Crystal record: Tl4O5Te (I4/m)

The starting structure is a calculated one, made by putting other elements into a structure from the Materials Project or the Crystallography Open Database and relaxing it with the learned potential PET-OMat.

Method
VASP relaxed the cell in r2SCAN, with PBE PAW potentials (O, Te, Tl_d), a 520 eV cutoff, Gaussian smearing of 0.1 eV. That geometry also served for the hybrid HSE06 (VASP). A copy was also relaxed with PBEsol (VASP).

Computing times, on virtual CPUs of a shared AMD EPYC server
Method | k-points | One run
r2SCAN (VASP) | 8×8×8 | not given
r2SCAN (GPAW) | 8×8×8 | 19 min on 8 CPUs
PBEsol (VASP) | 8×8×8 | not given
revTPSS (VASP) | 8×8×8 | not given
MS1 (VASP) | 8×8×8 | not given
HSE06 (VASP) | 5×5×5 | not given
One run is the wall time to compute the 10-atom cell from scratch, at fixed geometry with those k-points, plus any analysis of its bands, orbitals and charges, which differs between methods.

A machine-learned potential finds that this structure, once disturbed, distorts and gains at least 9 meV per atom. Spin-orbit coupling is left out of the properties listed below, though the crystal holds Te and Tl.

Properties
Property | r2SCAN | HSE06 | PBEsol
Band gap (eV) | 1.69 | 2.04 | 0.91
Formation energy (eV/atom) | −0.992 | n/a | −0.890
Volume per atom (Å³) | 18.50 | n/a | 17.88
Harmonic-mean electron mass (m_e) | 0.377 | n/a | 0.321

In r2SCAN the gap is direct; the valence edge is mainly Tl s and O p; the conduction edge is mainly O p, Tl p and Te s. The machine-learned potential SevenNet-l3i5 disagrees on the volume per atom, giving 20.82 Å³.

Stability
At 0 K, the machine-learned potential SevenNet-l3i5 finds it unstable, with imaginary vibration in a supercell of 80 atoms (down to 110i cm⁻¹).

Structure
The crystal is tetragonal (I4/m). Its primitive cell in fractional coordinates:
a, b, c = 7.116, 7.116, 7.116 Å; α, β, γ = 94.44°, 94.44°, 147.67°
O 0.0262 0.0262 0
O 0.6714 0.6616 0.2805
O 0.3909 0.6714 0.0098
O 0.381 0.3909 0.7195
O 0.6616 0.381 0.9902
Te 0.5262 0.5262 0
Tl 0.1075 0.3199 0.3749
Tl 0.7326 0.1075 0.7876
Tl 0.945 0.7326 0.6251
Tl 0.3199 0.945 0.2124